Relaxed structures: Sn3Pb3Se5Te

In Sn3Pb3Se5Te, every Sn atom was replaced by Mn, Cu or Pt. Each began in the structure of Sn3Pb3Se5Te, and the atoms and the lattice relaxed within its symmetry.

Sn3Pb3Se5Te (P3m1), relaxed in r2SCAN (VASP):
{"group": "P3m1", "cell": {"a": 4.354, "c": 21.343}, "sites": [["Pb", "1b", "1/3", "2/3", 0.1603], ["Pb", "1b", "1/3", "2/3", 0.666], ["Pb", "1c", "2/3", "1/3", 0.8337], ["Se", "1a", 0, 0, 0.7483], ["Se", "1b", "1/3", "2/3", 0.4217], ["Se", "1b", "1/3", "2/3", 0.9167], ["Se", "1c", "2/3", "1/3", 0.0749], ["Se", "1c", "2/3", "1/3", 0.58], ["Sn", "1a", 0, 0, 0.5027], ["Sn", "1a", 0, 0, 0.997], ["Sn", "1c", "2/3", "1/3", 0.3445], ["Te", "1a", 0, 0, 0.2542]]}

Sn3Pb3Se5Te (P3m1), relaxed in PBEsol (VASP):
{"group": "P3m1", "cell": {"a": 4.3, "c": 21.072}, "sites": [["Pb", "1b", "1/3", "2/3", 0.1595], ["Pb", "1b", "1/3", "2/3", 0.6655], ["Pb", "1c", "2/3", "1/3", 0.8332], ["Se", "1a", 0, 0, 0.7488], ["Se", "1b", "1/3", "2/3", 0.4223], ["Se", "1b", "1/3", "2/3", 0.9172], ["Se", "1c", "2/3", "1/3", 0.0752], ["Se", "1c", "2/3", "1/3", 0.5804], ["Sn", "1a", 0, 0, 0.5024], ["Sn", "1a", 0, 0, 0.9965], ["Sn", "1c", "2/3", "1/3", 0.3445], ["Te", "1a", 0, 0, 0.2546]]}

Mn3Pb3Se5Te (P3m1), spin-polarized, relaxed in PBEsol (VASP):
{"group": "P3m1", "cell": {"a": 4.031, "c": 20.501}, "sites": [["Mn", "1a", 0, 0, 0.0022], ["Mn", "1a", 0, 0, 0.4905], ["Mn", "1c", "2/3", "1/3", 0.3514], ["Pb", "1b", "1/3", "2/3", 0.1658], ["Pb", "1b", "1/3", "2/3", 0.6535], ["Pb", "1c", "2/3", "1/3", 0.8382], ["Se", "1a", 0, 0, 0.7458], ["Se", "1b", "1/3", "2/3", 0.419], ["Se", "1b", "1/3", "2/3", 0.9344], ["Se", "1c", "2/3", "1/3", 0.0698], ["Se", "1c", "2/3", "1/3", 0.5574], ["Te", "1a", 0, 0, 0.2719]]}

Cu3Pb3Se5Te (P3m1), unstable to distortion according to a learned potential, relaxed in PBEsol (VASP):
{"group": "P3m1", "cell": {"a": 3.935, "c": 19.791}, "sites": [["Cu", "1a", 0, 0, 0.0019], ["Cu", "1a", 0, 0, 0.4892], ["Cu", "1c", "2/3", "1/3", 0.3512], ["Pb", "1b", "1/3", "2/3", 0.1642], ["Pb", "1b", "1/3", "2/3", 0.647], ["Pb", "1c", "2/3", "1/3", 0.8437], ["Se", "1a", 0, 0, 0.7455], ["Se", "1b", "1/3", "2/3", 0.4177], ["Se", "1b", "1/3", "2/3", 0.941], ["Se", "1c", "2/3", "1/3", 0.0704], ["Se", "1c", "2/3", "1/3", 0.5479], ["Te", "1a", 0, 0, 0.2803]]}

Pt3Pb3Se5Te (P3m1), relaxed in PBEsol (VASP):
{"group": "P3m1", "cell": {"a": 3.813, "c": 22.213}, "sites": [["Pb", "1b", "1/3", "2/3", 0.1708], ["Pb", "1b", "1/3", "2/3", 0.6519], ["Pb", "1c", "2/3", "1/3", 0.8322], ["Pt", "1a", 0, 0, 0.003], ["Pt", "1a", 0, 0, 0.4906], ["Pt", "1c", "2/3", "1/3", 0.3506], ["Se", "1a", 0, 0, 0.741], ["Se", "1b", "1/3", "2/3", 0.4223], ["Se", "1b", "1/3", "2/3", 0.9462], ["Se", "1c", "2/3", "1/3", 0.0611], ["Se", "1c", "2/3", "1/3", 0.5435], ["Te", "1a", 0, 0, 0.2868]]}

Cu3Pb3Se5Te (P3m1), held on the lattice of Sn3Pb3Se5Te, relaxed in r2SCAN (VASP):
{"group": "P3m1", "cell": {"a": 4.348, "c": 21.487}, "sites": [["Cu", "1a", 0, 0, 0.5047], ["Cu", "1a", 0, 0, 0.8952], ["Cu", "1c", "2/3", "1/3", 0.3766], ["Pb", "1b", "1/3", "2/3", 0.2112], ["Pb", "1b", "1/3", "2/3", 0.6353], ["Pb", "1c", "2/3", "1/3", 0.8032], ["Se", "1a", 0, 0, 0.7189], ["Se", "1b", "1/3", "2/3", 0.4361], ["Se", "1b", "1/3", "2/3", 0.897], ["Se", "1c", "2/3", "1/3", 0.1461], ["Se", "1c", "2/3", "1/3", 0.5499], ["Te", "1a", 0, 0, 0.3257]]}

Cu3Pb3Se5Te (P3m1), held on the lattice of Sn3Pb3Se5Te, relaxed in PBEsol (VASP):
{"group": "P3m1", "cell": {"a": 4.296, "c": 21.085}, "sites": [["Cu", "1a", 0, 0, 0.5035], ["Cu", "1a", 0, 0, 0.8899], ["Cu", "1c", "2/3", "1/3", 0.3804], ["Pb", "1b", "1/3", "2/3", 0.2181], ["Pb", "1b", "1/3", "2/3", 0.6333], ["Pb", "1c", "2/3", "1/3", 0.8017], ["Se", "1a", 0, 0, 0.7157], ["Se", "1b", "1/3", "2/3", 0.4362], ["Se", "1b", "1/3", "2/3", 0.8958], ["Se", "1c", "2/3", "1/3", 0.1514], ["Se", "1c", "2/3", "1/3", 0.5447], ["Te", "1a", 0, 0, 0.3294]]}
